Relaxed structures: V3Cr2

Films of V3Cr2 with (001) faces were cut to different thicknesses. Each has the bulk's composition, and bare surfaces. The in-plane lattice was held at the bulk's, and all atoms relaxed.

V3Cr2 (I4/mmm), relaxed in BEEF-vdW (VASP):
{"group": "I4/mmm", "cell": {"a": 2.929, "c": 14.687}, "sites": [["Cr", "4e", 0, 0, 0.4], ["V", "2a", 0, 0, 0], ["V", "4e", 0, 0, 0.196]]}

The (001) surface of V3Cr2 (I4/mmm), 7.3 Å film, relaxed in r2SCAN (our DFT code):
5
Lattice="2.9121 0 0 0 2.9121 0 0 0 18.6922" pbc="T T F"
V 1.456 1.456 6.604
Cr 0 0 7.856
V 1.456 1.456 9.346
Cr 0 0 10.836
V 1.456 1.456 12.088

The (001) surface of V3Cr2 (I4/mmm), 7.3 Å film, relaxed in PBEsol (our DFT code):
5
Lattice="2.8915 0 0 0 2.8915 0 0 0 18.6922" pbc="T T F"
V 1.446 1.446 6.613
Cr 0 0 7.865
V 1.446 1.446 9.346
Cr 0 0 10.827
V 1.446 1.446 12.079

The (001) surface of V3Cr2 (I4/mmm), 7.3 Å film, relaxed in BEEF-vdW (VASP):
5
Lattice="2.9291 0 0 0 2.9291 0 0 0 18.6922" pbc="T T F"
V 1.465 1.465 6.571
Cr 0 0 7.847
V 1.465 1.465 9.346
Cr 0 0 10.845
V 1.465 1.465 12.122

The (001) surface of V3Cr2 (I4/mmm), 14.5 Å film, relaxed in r2SCAN (our DFT code):
10
Lattice="2.9121 0 0 0 2.9121 0 0 0 25.9507" pbc="T T F"
V 1.456 1.456 6.584
Cr 0 0 7.831
V 1.456 1.456 9.344
Cr 0 0 10.787
V 1.456 1.456 12.178
V 0 0 13.773
Cr 1.456 1.456 15.163
V 0 0 16.606
Cr 1.456 1.456 18.119
V 0 0 19.366

The (001) surface of V3Cr2 (I4/mmm), 14.5 Å film, relaxed in PBEsol (our DFT code):
10
Lattice="2.8915 0 0 0 2.8915 0 0 0 25.9507" pbc="T T F"
V 1.446 1.446 6.611
Cr 0 0 7.869
V 1.446 1.446 9.363
Cr 0 0 10.805
V 1.446 1.446 12.191
V 0 0 13.76
Cr 1.446 1.446 15.145
V 0 0 16.588
Cr 1.446 1.446 18.082
V 0 0 19.339

The (001) surface of V3Cr2 (I4/mmm), 14.5 Å film, relaxed in BEEF-vdW (VASP):
10
Lattice="2.9291 0 0 0 2.9291 0 0 0 25.9507" pbc="T T F"
V 1.465 1.465 6.521
Cr 0 0 7.801
V 1.465 1.465 9.314
Cr 0 0 10.774
V 1.465 1.465 12.179
V 0 0 13.772
Cr 1.465 1.465 15.177
V 0 0 16.637
Cr 1.465 1.465 18.15
V 0 0 19.43

The (001) surface of V3Cr2 (I4/mmm), 21.8 Å film, relaxed in r2SCAN (our DFT code):
15
Lattice="2.9121 0 0 0 2.9121 0 0 0 33.2092" pbc="T T F"
V 1.456 1.456 6.579
Cr 0 0 7.826
V 1.456 1.456 9.339
Cr 0 0 10.779
V 1.456 1.456 12.169
V 0 0 13.757
Cr 1.456 1.456 15.147
V 0 0 16.605
Cr 1.456 1.456 18.063
V 0 0 19.453
V 1.456 1.456 21.04
Cr 0 0 22.43
V 1.456 1.456 23.87
Cr 0 0 25.384
V 1.456 1.456 26.631

The (001) surface of V3Cr2 (I4/mmm), 21.8 Å film, relaxed in PBEsol (our DFT code):
15
Lattice="2.8915 0 0 0 2.8915 0 0 0 33.2092" pbc="T T F"
V 1.446 1.446 6.625
Cr 0 0 7.882
V 1.446 1.446 9.377
Cr 0 0 10.817
V 1.446 1.446 12.202
V 0 0 13.764
Cr 1.446 1.446 15.157
V 0 0 16.605
Cr 1.446 1.446 18.052
V 0 0 19.445
V 1.446 1.446 21.007
Cr 0 0 22.392
V 1.446 1.446 23.832
Cr 0 0 25.328
V 1.446 1.446 26.584

The (001) surface of V3Cr2 (I4/mmm), 21.8 Å film, relaxed in BEEF-vdW (VASP):
15
Lattice="2.9291 0 0 0 2.9291 0 0 0 33.2092" pbc="T T F"
V 1.465 1.465 6.485
Cr 0 0 7.763
V 1.465 1.465 9.279
Cr 0 0 10.737
V 1.465 1.465 12.141
V 0 0 13.727
Cr 1.465 1.465 15.138
V 0 0 16.605
Cr 1.465 1.465 18.071
V 0 0 19.483
V 1.465 1.465 21.068
Cr 0 0 22.473
V 1.465 1.465 23.93
Cr 0 0 25.446
V 1.465 1.465 26.725
